Relaxed structures: K2PbO3

In K2PbO3, one O atom in 18 (next to 2 Pb) was replaced by N or P. All runs used one cell of 36 atoms, in which the atoms and the lattice relaxed.

K2PbO3 (Cmc21), relaxed in HSE06:
{"group": "Cmc2_1", "cell": {"a": 10.677, "b": 7.023, "c": 5.984}, "sites": [["K", "8b", 0.1622, 0.1358, 0.4996], ["O", "4a", 0, 0.1299, 0.86], ["O", "8b", 0.1308, 0.4648, 0.2309], ["Pb", "4a", 0, 0.4025, 0.9655]]}

K2PbO3 (Cmc21), relaxed in r2SCAN:
{"group": "Cmc2_1", "cell": {"a": 10.632, "b": 6.968, "c": 6.006}, "sites": [["K", "8b", 0.1628, 0.1381, 0.499], ["O", "4a", 0, 0.1252, 0.8574], ["O", "8b", 0.1332, 0.4656, 0.2321], ["Pb", "4a", 0, 0.4007, 0.967]]}

N substituting for O (next to 2 Pb) in K2PbO3 (Cmc21), 1 in 18, spin-polarized, relaxed in HSE06:
36
Lattice="-5.3216 -3.5114 5.9738 5.399 -3.519 6.0379 0.0313 7.0286 6.0048" pbc="T T T"
O 0.046 0.936 2.154
Pb 0.024 2.849 2.799
K -1.612 -0.984 2.942
K 1.78 -0.958 3.029
O 0.036 -0.916 5.158
Pb 0.045 -2.83 5.793
Pb 0.026 4.193 5.799
K -3.557 -2.635 6.028
K 3.66 -2.551 6.038
K 1.779 0.936 5.989
K -1.682 0.965 6.036
O -1.357 -3.296 7.374
O 1.435 -3.22 7.394
O 3.989 0.238 7.414
O -3.937 0.327 7.419
O -1.372 3.718 7.367
O 1.418 3.808 7.418
O 0.053 0.915 8.163
Pb 0.033 -4.211 8.785
Pb 0.048 2.828 8.8
K -1.685 -0.963 9.01
K 1.805 -0.884 8.973
K -3.575 2.601 8.981
K 3.677 2.551 9.044
O -1.375 -3.773 10.392
N 1.51 -3.813 10.412
O -3.909 -0.279 10.403
O 4.017 -0.224 10.402
O 1.448 3.228 10.404
O -1.343 3.295 10.377
O 0.06 -0.92 11.145
Pb 0.045 -2.83 11.81
K -1.674 0.948 11.995
K 1.802 0.928 12.014
O 0.04 0.907 14.135
O 0.102 -0.916 17.191

N substituting for O (next to 2 Pb) in K2PbO3 (Cmc21), 1 in 18, spin-polarized, relaxed in PBEsol:
36
Lattice="-5.3192 -3.4734 6.0009 5.3455 -3.4678 6.0275 0.0186 6.939 6.013" pbc="T T T"
O 0.032 0.88 2.119
Pb 0.02 2.798 2.808
K -1.634 -0.969 2.954
K 1.749 -0.954 3.03
O 0.008 -0.864 5.13
Pb 0.015 -2.782 5.811
Pb 0.015 4.155 5.813
K -3.568 -2.577 6.05
K 3.611 -2.517 6.034
K 1.75 0.934 6.001
K -1.7 0.96 6.044
O -1.41 -3.236 7.408
O 1.434 -3.179 7.413
O -3.896 0.295 7.442
O 3.922 0.281 7.437
O -1.412 3.7 7.4
O 1.428 3.756 7.433
O 0.023 0.862 8.136
Pb -0.001 -4.177 8.812
Pb 0.019 2.778 8.819
K -1.71 -0.957 9.021
K 1.767 -0.887 8.988
K -3.585 2.542 9.011
K 3.623 2.525 9.045
O -1.448 -3.756 10.434
N 1.487 -3.734 10.419
O -3.884 -0.279 10.436
O 3.935 -0.244 10.424
O -1.4 3.224 10.414
O 1.441 3.184 10.428
O 0.028 -0.867 11.122
Pb 0.002 -2.788 11.829
K -1.711 0.937 12.016
K 1.754 0.931 12.031
O -0.004 0.85 14.114
O 0.045 -0.861 17.174

N substituting for O (next to 2 Pb) in K2PbO3 (Cmc21), 1 in 18, spin-polarized, relaxed in r2SCAN:
36
Lattice="-5.3184 -3.4845 6.0043 5.3563 -3.4824 6.0393 0.021 6.9767 6.0275" pbc="T T T"
O 0.04 0.9 2.144
Pb 0.021 2.817 2.817
K -1.623 -0.983 2.937
K 1.762 -0.964 3.027
O 0.02 -0.873 5.16
Pb 0.022 -2.793 5.822
Pb 0.014 4.176 5.828
K -3.562 -2.58 6.047
K 3.613 -2.513 6.037
K 1.761 0.954 6.007
K -1.693 0.978 6.056
O -1.399 -3.266 7.41
O 1.434 -3.207 7.423
O -3.905 0.296 7.447
O 3.935 0.261 7.442
O -1.406 3.697 7.406
O 1.424 3.765 7.444
O 0.033 0.881 8.176
Pb 0.006 -4.194 8.823
Pb 0.025 2.799 8.841
K -1.711 -0.966 9.029
K 1.779 -0.898 8.999
K -3.58 2.558 9.021
K 3.624 2.529 9.056
N 1.505 -3.752 10.437
O -1.426 -3.74 10.438
O -3.889 -0.25 10.444
O 3.951 -0.222 10.438
O 1.443 3.225 10.444
O -1.389 3.271 10.426
O 0.03 -0.871 11.158
Pb 0.013 -2.787 11.849
K 1.766 0.948 12.044
K -1.71 0.96 12.025
O -0.001 0.87 14.159
O 0.051 -0.863 17.228

P substituting for O (next to 2 Pb) in K2PbO3 (Cmc21), 1 in 18, spin-polarized, relaxed in HSE06:
36
Lattice="-5.1415 -3.4732 5.804 5.8085 -3.6029 6.3194 0.2083 7.1486 6.1033" pbc="T T T"
O 0.257 1.079 2.172
K -0.98 -1.098 2.735
Pb 0.095 2.975 2.835
K 2.174 -1.065 3.227
O 0.336 -0.939 5.149
Pb 0.318 -2.863 5.762
Pb 0.139 4.229 5.86
K -3.294 -3.069 6.062
K 2.066 0.861 6.077
K -1.386 1.032 6.198
K 4.119 -2.486 6.328
O -1.04 -3.379 7.344
O 1.731 -3.132 7.382
O -1.182 3.576 7.383
O 4.31 0.083 7.635
O 1.52 4.168 7.586
O 0.447 0.96 8.238
Pb 0.417 -4.195 8.762
Pb 0.379 2.872 8.88
K -3.341 2.966 8.968
K -1.298 -0.975 9.148
K 2.219 -0.806 9.136
K 4.188 2.488 9.418
O -0.893 -3.596 10.378
O -3.667 -0.306 10.388
O -0.964 3.422 10.433
O 1.816 3.199 10.499
P 2.27 -4.062 10.619
O 4.489 -0.134 10.652
O 0.415 -0.819 11.297
O 5.848 2.582 11.664
Pb 0.513 -2.721 11.975
K -1.225 1.042 12.135
K 2.302 0.915 12.213
O 1.883 -2.756 13.782
O 0.474 1.022 14.268

P substituting for O (next to 2 Pb) in K2PbO3 (Cmc21), 1 in 18, spin-polarized, relaxed in PBEsol:
36
Lattice="-5.1666 -3.4474 5.908 5.6004 -3.5385 6.2451 0.1288 7.0679 6.125" pbc="T T T"
O 0.219 1.003 2.172
K -1.189 -1.023 2.754
Pb 0.081 2.916 2.86
K 2.038 -1.028 3.243
O 0.157 -0.848 5.125
Pb 0.198 -2.78 5.784
Pb 0.041 4.175 5.875
K 1.947 0.873 6.097
K -3.382 -3.218 6.212
K 3.99 -2.43 6.226
K -1.498 1.043 6.221
O 1.676 -3.132 7.345
O -1.147 -3.178 7.47
O -1.322 3.61 7.465
O 4.122 0.182 7.637
O -3.866 0.803 7.602
O 1.44 4.149 7.575
O 0.346 0.949 8.234
Pb 0.306 -4.141 8.766
Pb 0.239 2.869 8.913
K -1.44 -0.909 9.141
K 2.051 -0.87 9.143
K -3.446 2.962 9.075
K 3.937 2.505 9.308
O -1.032 -3.652 10.494
O -3.708 -0.317 10.51
O -1.131 3.295 10.548
O 1.696 3.3 10.484
O 4.211 -0.232 10.649
P 1.941 -4.227 10.758
O 0.255 -0.767 11.274
O 5.512 2.578 11.502
Pb 0.364 -2.649 12.05
K -1.428 0.985 12.124
K 2.08 1.002 12.18
O 0.231 1.008 14.199

P substituting for O (next to 2 Pb) in K2PbO3 (Cmc21), 1 in 18, spin-polarized, relaxed in r2SCAN:
36
Lattice="-5.1729 -3.4423 5.8829 5.6641 -3.5487 6.2593 0.1419 7.095 6.1323" pbc="T T T"
O 0.266 1.031 2.173
K -1.108 -1.051 2.702
Pb 0.089 2.937 2.856
K 2.073 -1.014 3.231
O 0.218 -0.858 5.143
Pb 0.228 -2.787 5.79
Pb 0.048 4.19 5.883
K 1.992 0.897 6.081
K -3.368 -3.213 6.164
K 3.986 -2.427 6.218
K -1.466 1.042 6.235
O -1.128 -3.219 7.436
O 1.685 -3.136 7.375
O -1.297 3.593 7.458
O 4.179 0.143 7.629
O -3.903 0.838 7.565
O 1.444 4.178 7.59
O 0.39 0.967 8.248
Pb 0.313 -4.141 8.79
Pb 0.273 2.881 8.926
K -1.421 -0.924 9.134
K 2.098 -0.849 9.136
K -3.44 2.971 9.066
K 3.982 2.487 9.325
O -1.025 -3.573 10.457
O -3.702 -0.253 10.483
O -1.094 3.341 10.534
O 1.727 3.3 10.51
P 2.076 -4.176 10.719
O 4.29 -0.218 10.652
O 0.306 -0.766 11.287
O 5.55 2.591 11.567
Pb 0.393 -2.663 12.019
K -1.39 1.015 12.129
K 2.139 1.004 12.212
O 0.261 1.031 14.256
